Relaxed structures: Ba6SSe3Te2

In Ba6SSe3Te2, every Ba atom was replaced by Ca or Sr. Each began in the structure of Ba6SSe3Te2, and the atoms and the lattice relaxed within its symmetry.

Ca6SSe3Te2 (C2/m), relaxed in HSE06 (VASP):
{"group": "C2/m", "cell": {"a": 18.68, "b": 4.276, "c": 8.587, "beta": 103.25}, "sites": [["Ca", "4i", 0.003, 0.5, 0.2608], ["Ca", "4i", 0.1606, 0, 0.0938], ["Ca", "4i", 0.1615, 0, 0.5693], ["S", "2c", 0, 0, 0.5], ["Se", "2a", 0, 0, 0], ["Se", "4i", 0.166, 0.5, 0.3362], ["Te", "4i", 0.167, 0.5, 0.8324]]}

Ca6SSe3Te2 (C2/m), relaxed in PBEsol (GPAW):
{"group": "C2/m", "cell": {"a": 18.448, "b": 4.224, "c": 8.485, "beta": 103.26}, "sites": [["Ca", "4i", 0.0032, 0.5, 0.261], ["Ca", "4i", 0.1607, 0, 0.0941], ["Ca", "4i", 0.1617, 0, 0.5695], ["S", "2c", 0, 0, 0.5], ["Se", "2a", 0, 0, 0], ["Se", "4i", 0.1667, 0.5, 0.3363], ["Te", "4i", 0.167, 0.5, 0.8329]]}

Sr6SSe3Te2 (C2/m), relaxed in HSE06 (VASP):
{"group": "C2/m", "cell": {"a": 19.679, "b": 4.505, "c": 9.047, "beta": 103.28}, "sites": [["S", "2c", 0, 0, 0.5], ["Se", "2a", 0, 0, 0], ["Se", "4i", 0.1664, 0.5, 0.336], ["Sr", "4i", 0.0029, 0.5, 0.2599], ["Sr", "4i", 0.1614, 0, 0.093], ["Sr", "4i", 0.1626, 0, 0.5706], ["Te", "4i", 0.1668, 0.5, 0.8325]]}

Sr6SSe3Te2 (C2/m), relaxed in PBEsol (GPAW):
{"group": "C2/m", "cell": {"a": 19.443, "b": 4.453, "c": 8.942, "beta": 103.28}, "sites": [["S", "2c", 0, 0, 0.5], ["Se", "2a", 0, 0, 0], ["Se", "4i", 0.167, 0.5, 0.3361], ["Sr", "4i", 0.0031, 0.5, 0.2601], ["Sr", "4i", 0.1616, 0, 0.0933], ["Sr", "4i", 0.1627, 0, 0.5708], ["Te", "4i", 0.1668, 0.5, 0.8329]]}

Sr6SSe3Te2 (C2/m), held on the lattice of Ba6SSe3Te2, relaxed in HSE06 (VASP):
{"group": "C2/m", "cell": {"a": 20.758, "b": 4.754, "c": 9.543, "beta": 103.28}, "sites": [["S", "2c", 0, 0, 0.5], ["Se", "2a", 0, 0, 0], ["Se", "4i", 0.1598, 0.5, 0.3339], ["Sr", "4i", 0.0017, 0.5, 0.2562], ["Sr", "4i", 0.1556, 0, 0.5657], ["Sr", "4i", 0.1601, 0, 0.0926], ["Te", "4i", 0.1663, 0.5, 0.8297]]}

Sr6SSe3Te2 (C2/m), held on the lattice of Ba6SSe3Te2, relaxed in PBEsol (GPAW):
{"group": "C2/m", "cell": {"a": 20.543, "b": 4.706, "c": 9.446, "beta": 103.29}, "sites": [["S", "2c", 0, 0, 0.5], ["Se", "2a", 0, 0, 0], ["Se", "4i", 0.1616, 0.5, 0.3346], ["Sr", "4i", 0.0019, 0.5, 0.2579], ["Sr", "4i", 0.1578, 0, 0.5673], ["Sr", "4i", 0.1603, 0, 0.0925], ["Te", "4i", 0.1665, 0.5, 0.8304]]}
